VNbO4 (Pmn21)

The starting structure is that of NbO2 (P4_2/mnm), with 1/2 of the Nb replaced by V in one ordered arrangement.

Quantum ESPRESSO relaxed the cell in LDA, with PseudoDojo 0.4.1 norm-conserving LDA pseudopotentials, cutoffs of 80 Ry for the orbitals and 320 Ry for the density, and Gaussian smearing of 0.1 eV. That geometry also served for AM05+U (VASP; U = 4 eV on V d). A copy was also relaxed with the machine-learned potential SevenNet-l3i5.

Computing times, on virtual CPUs of a shared server
Method | k-points | One run
LDA (Quantum ESPRESSO) | 11×4×7 | 4 min on 16 CPUs
AM05+U (VASP) | 11×4×7 | not given
r2SCAN+rVV10 (VASP) | 11×4×7 | not given
SevenNet-l3i5 | n/a | under 1 s on 1 CPU
One run is the wall time to compute the 12-atom cell from scratch, at fixed geometry with those k-points, plus any analysis of its bands, orbitals and charges, which differs between methods.

The density of states is a broadened average over interpolated bands, and can be 20% or more from the value at the Fermi level itself. LDA often misses the gap of magnetic compounds like this one. Bulk VNbO4 was computed with parallel spins. At its relaxed geometry under LDA, one antiparallel start ends about 110 meV per magnetic atom higher, and no other order was tried.

data_VNbO4
_symmetry_space_group_name_H-M 'Pmn21'
_symmetry_Int_Tables_number 31
_cell_length_a 2.914
_cell_length_b 9.303
_cell_length_c 4.633
_cell_angle_alpha 90
_cell_angle_beta 90
_cell_angle_gamma 90
loop_
_atom_site_label
_atom_site_fract_x
_atom_site_fract_y
_atom_site_fract_z
O1 0 0.9752 0.2946
O2 0 0.7683 0.7145
O3 0 0.2824 0.6979
O4 0 0.4771 0.3036
V1 0 0.6098 0.0004
Nb1 0 0.1388 0.989

At 0 K, SevenNet-l3i5 finds no imaginary vibration in a supercell of 48 atoms.

Formation energy (eV/atom): LDA gives −2.851
Spin moment per atom (μB): LDA gives 0.26, AM05+U gives 0.31
Volume per atom (Å³): LDA gives 10.47, SevenNet-l3i5 gives 11.71
Bulk modulus (GPa): SevenNet-l3i5 gives 162
Density of states within 0.4 eV of E_F (states/eV per atom): LDA gives 0.48, AM05+U gives 0.32

It has no band gap in LDA, and the states at the Fermi level are mainly V d and Nb d.

A sample of this composition has been made, with a cell that fits P42/mnm (Ding et al., 2023).